Relaxed structures: Mg2In5Bi

One point defect at a time was put into Mg2In5Bi: Mg vacancy; In vacancy (site 1 of 3). The perfect cell has 32 atoms. Its lattice was held, and the atoms relaxed.

Mg2In5Bi (Pbam), relaxed in r2SCAN:
{"group": "Pbam", "cell": {"a": 6.973, "b": 13.041, "c": 4.475}, "sites": [["Bi", "2d", 0, 0.5, 0.5], ["In", "2b", 0, 0, 0.5], ["In", "4g", 0.2104, 0.1361, 0], ["In", "4h", 0.0464, 0.7511, 0.5], ["Mg", "4g", 0.2331, 0.3807, 0]]}

A neutral Mg vacancy in Mg2In5Bi (Pbam), 32-atom cell, relaxed in r2SCAN:
31
Lattice="-6.9727 0 -4.475 6.9727 0 -4.475 0 -13.0413 0" pbc="T T T"
In 3.075 -9.705 -6.78
Bi 0.037 -6.537 -6.779
Bi 3.51 -13.004 -6.694
In -0.308 -9.769 -6.7
In -3.494 -6.534 -6.674
In -3.17 -3.275 -6.696
In 0.319 -3.256 -6.728
In 0.004 -0.003 -6.72
Mg -1.859 -11.471 -4.475
Mg 5.112 -11.422 -4.475
In 1.49 -11.296 -4.475
In -5.532 -11.21 -4.475
In -2.045 -8.297 -4.475
In 4.967 -8.283 -4.475
Mg 1.603 -8.067 -4.475
Mg -1.529 -5.059 -4.475
Mg 5.299 -4.994 -4.475
In -4.951 -4.792 -4.475
In 2.01 -4.755 -4.475
In -1.452 -1.814 -4.475
In 5.493 -1.786 -4.475
Mg 1.873 -1.568 -4.475
Mg -5.095 -1.542 -4.475
Bi 3.51 -13.004 -2.256
In -3.494 -6.534 -2.276
In -3.17 -3.275 -2.254
In -0.308 -9.769 -2.25
In 3.075 -9.705 -2.17
Bi 0.037 -6.537 -2.171
In 0.319 -3.256 -2.222
In 0.004 -0.003 -2.23

A neutral Mg vacancy in Mg2In5Bi (Pbam), 32-atom cell, relaxed in PBEsol:
31
Lattice="-6.7707 0 -4.4777 6.7707 0 -4.4777 0 -13.1406 0" pbc="T T T"
In 3.054 -9.77 -6.819
Bi 0.057 -6.619 -6.805
In -0.25 -9.851 -6.73
In -3.369 -6.582 -6.677
In -3.148 -3.298 -6.709
In 0.234 -3.296 -6.73
In 0.001 -0.003 -6.703
Mg -1.794 -11.485 -4.478
Mg 4.944 -11.467 -4.478
In -5.318 -11.371 -4.478
In 1.505 -11.398 -4.478
In -1.879 -8.29 -4.478
In 4.856 -8.312 -4.478
Mg 1.578 -8.193 -4.478
Mg -1.488 -5.035 -4.478
Mg 5.157 -4.962 -4.478
In -4.84 -4.86 -4.478
In 1.891 -4.862 -4.478
In -1.484 -1.776 -4.478
In 5.277 -1.731 -4.478
Mg -4.978 -1.616 -4.478
Mg 1.801 -1.642 -4.478
In -3.369 -6.582 -2.278
In 0.001 -0.003 -2.253
Bi -3.377 -13.103 -2.233
Bi 3.393 -13.103 -2.245
In -0.25 -9.851 -2.225
Bi 0.057 -6.619 -2.151
In -3.148 -3.298 -2.247
In 0.234 -3.296 -2.225
In 3.054 -9.77 -2.137

A neutral In vacancy (site 1 of 3) in Mg2In5Bi (Pbam), 32-atom cell, relaxed in r2SCAN:
{"group": "C2/m", "cell": {"a": 13.945, "b": 8.95, "c": 13.041, "beta": 90.0}, "sites": [["Bi", "2c", 0, 0, 0.5], ["Bi", "2d", 0, 0.5, 0.5], ["Bi", "4i", 0.2119, 0, 0.9782], ["In", "2b", 0, 0.5, 0], ["In", "4i", 0.0227, 0.5, 0.7443], ["In", "4i", 0.0484, 0, 0.7848], ["In", "4i", 0.2108, 0.5, 0.2516], ["In", "4i", 0.2237, 0, 0.2522], ["In", "4i", 0.2427, 0.5, 0.504], ["In", "8j", 0.0946, 0.2365, 0.1355], ["In", "8j", 0.1446, 0.2368, 0.6397], ["Mg", "8j", 0.1174, 0.2436, 0.3844], ["Mg", "8j", 0.1449, 0.2977, 0.889]]}

A neutral In vacancy (site 1 of 3) in Mg2In5Bi (Pbam), 32-atom cell, relaxed in PBEsol:
{"group": "C2/m", "cell": {"a": 13.541, "b": 8.955, "c": 13.141, "beta": 90.0}, "sites": [["Bi", "2c", 0, 0, 0.5], ["Bi", "2d", 0, 0.5, 0.5], ["Bi", "4i", 0.2401, 0, 0.9954], ["In", "2b", 0, 0.5, 0], ["In", "4i", 0.0169, 0.5, 0.7506], ["In", "4i", 0.0233, 0, 0.7614], ["In", "4i", 0.2245, 0.5, 0.2484], ["In", "4i", 0.2328, 0, 0.2506], ["In", "4i", 0.2474, 0.5, 0.5003], ["In", "8j", 0.1038, 0.2376, 0.1246], ["In", "8j", 0.1407, 0.246, 0.6327], ["Mg", "8j", 0.1161, 0.2467, 0.3734], ["Mg", "8j", 0.1351, 0.258, 0.8775]]}
